Relaxed structures: SbSe2

In SbSe2, one Sb atom in 12 was replaced by Pb or Bi. All runs used one cell of 36 atoms, in which the atoms and the lattice relaxed.

SbSe2 (C2/m), relaxed in r2SCAN+D3(BJ) (VASP):
{"group": "C2/m", "cell": {"a": 11.301, "b": 4.024, "c": 7.94, "beta": 110.31}, "sites": [["Sb", "4i", 0.1055, 0, 0.3233], ["Se", "4i", 0.1117, 0.5, 0.0706], ["Se", "4i", 0.1529, 0.5, 0.6009]]}

Pb substituting for Sb in SbSe2 (C2/m), 1 in 12, relaxed in r2SCAN+D3(BJ) (VASP):
36
Lattice="2.7224 6.0335 7.5623 2.7224 -6.0335 7.5623 11.2736 0 0.3772" pbc="T T T"
Se 6.67 0 0.781
Sb 5.865 -1.992 2.662
Pb 11.292 0 2.675
Sb 5.865 1.992 2.662
Se 2.783 0 3.056
Se 8.385 -2.019 3.26
Se 8.385 2.019 3.26
Se 5.63 0 4.718
Se 11.22 -2.06 4.907
Se 11.22 2.06 4.907
Sb 2.474 -1.954 5.002
Sb 2.474 1.954 5.002
Sb 8.113 -4.027 5.325
Sb 8.144 0 5.329
Sb 8.113 4.027 5.325
Se 7.326 -1.99 7.203
Se 7.326 1.99 7.203
Se 13.006 -3.995 7.366
Se 12.952 0 7.365
Se 13.006 3.995 7.366
Se 3.836 -3.829 8.067
Se 3.747 0 8.127
Se 3.836 3.829 8.067
Se 9.41 -2.018 8.342
Se 9.41 2.018 8.342
Sb 8.606 0 10.216
Sb 14.238 -2.032 10.4
Sb 14.238 2.032 10.4
Se 5.485 -2.007 10.597
Se 5.485 2.007 10.597
Se 11.121 0 10.828
Se 8.323 -2.006 12.277
Se 8.323 2.006 12.277
Se 13.968 0 12.497
Sb 5.19 0 12.732
Se 10.024 0 14.765

Pb substituting for Sb in SbSe2 (C2/m), 1 in 12, relaxed in rev-vdW-DF2 (VASP):
36
Lattice="2.7457 6.0489 7.6288 2.7457 -6.0489 7.6288 11.147 0 0.4608" pbc="T T T"
Se 6.622 0 0.831
Sb 5.783 -1.992 2.724
Sb 5.783 1.992 2.724
Pb 11.171 0 2.773
Se 2.822 0 3.058
Se 8.349 -2.025 3.32
Se 8.349 2.025 3.32
Se 5.56 0 4.812
Se 11.091 -2.055 5.042
Se 11.091 2.055 5.042
Sb 2.513 -1.962 5.057
Sb 2.513 1.962 5.057
Sb 8.078 -4.036 5.417
Sb 8.118 0 5.414
Sb 8.078 4.036 5.417
Se 7.264 -1.994 7.309
Se 7.264 1.994 7.309
Se 12.89 -4 7.512
Se 12.825 0 7.513
Se 12.89 4 7.512
Se 3.887 -3.831 8.134
Se 3.887 3.831 8.134
Se 3.788 0 8.204
Se 9.39 -2.029 8.457
Se 9.39 2.029 8.457
Sb 8.556 0 10.339
Sb 14.115 -2.034 10.573
Sb 14.115 2.034 10.573
Se 5.536 -2.006 10.68
Se 5.536 2.006 10.68
Se 11.115 0 10.955
Se 8.268 -2.007 12.433
Se 8.268 2.007 12.433
Se 13.853 0 12.698
Sb 5.254 0 12.826
Se 9.983 0 14.933

Bi substituting for Sb in SbSe2 (C2/m), 1 in 12, relaxed in r2SCAN+D3(BJ) (VASP):
36
Lattice="2.6976 6.0469 7.5455 2.6976 -6.0469 7.5455 11.2866 0 0.3357" pbc="T T T"
Se 6.699 0 0.727
Bi 11.458 0 2.735
Se 2.768 0 3.09
Se 8.393 -2.013 3.233
Se 8.393 2.013 3.233
Se 5.605 0 4.66
Se 11.226 -2.045 4.844
Se 11.226 2.045 4.844
Sb 2.453 -2.007 5.108
Sb 2.453 2.007 5.108
Sb 8.105 -4.035 5.292
Sb 8.103 0 5.313
Sb 8.105 4.035 5.292
Se 7.295 -2.018 7.161
Se 7.295 2.018 7.161
Se 12.928 -4.039 7.311
Se 12.932 0 7.324
Se 12.928 4.039 7.311
Se 3.756 -3.978 8.069
Se 3.75 0 8.104
Se 3.756 3.978 8.069
Se 9.396 -2.017 8.283
Se 9.396 2.017 8.283
Sb 8.584 -4.037 10.141
Sb 8.58 0 10.141
Sb 8.584 4.037 10.141
Sb 14.225 -2.004 10.297
Sb 14.225 2.004 10.297
Se 5.442 -2.024 10.598
Se 5.442 2.024 10.598
Se 11.086 0 10.777
Se 8.299 -2.02 12.199
Se 8.299 2.02 12.199
Se 13.942 0 12.367
Sb 5.156 0 12.674
Se 9.991 0 14.7

Bi substituting for Sb in SbSe2 (C2/m), 1 in 12, relaxed in rev-vdW-DF2 (VASP):
36
Lattice="2.7318 6.0663 7.6163 2.7318 -6.0663 7.6163 11.1482 0 0.4394" pbc="T T T"
Se 6.645 0 0.789
Bi 11.316 0 2.859
Se 2.807 0 3.099
Se 8.358 -2.019 3.301
Se 8.358 2.019 3.301
Se 5.532 0 4.768
Se 11.09 -2.047 5.001
Se 11.09 2.047 5.001
Sb 2.499 -2.014 5.156
Sb 2.499 2.014 5.156
Sb 8.077 -4.048 5.391
Sb 8.076 0 5.411
Sb 8.077 4.048 5.391
Se 7.242 -2.025 7.275
Se 7.242 2.025 7.275
Se 12.807 -4.047 7.474
Se 12.813 0 7.487
Se 12.807 4.047 7.474
Se 3.807 -3.989 8.15
Se 3.807 3.989 8.15
Se 3.803 0 8.187
Se 9.379 -2.026 8.415
Se 9.379 2.026 8.415
Sb 8.536 -4.051 10.288
Sb 8.536 0 10.287
Sb 8.536 4.051 10.288
Sb 14.111 -2.012 10.499
Sb 14.111 2.012 10.499
Se 5.513 -2.027 10.685
Se 5.513 2.027 10.685
Se 11.088 0 10.915
Se 8.26 -2.025 12.376
Se 8.26 2.025 12.376
Se 13.834 0 12.6
Sb 5.234 0 12.788
Se 9.97 0 14.884
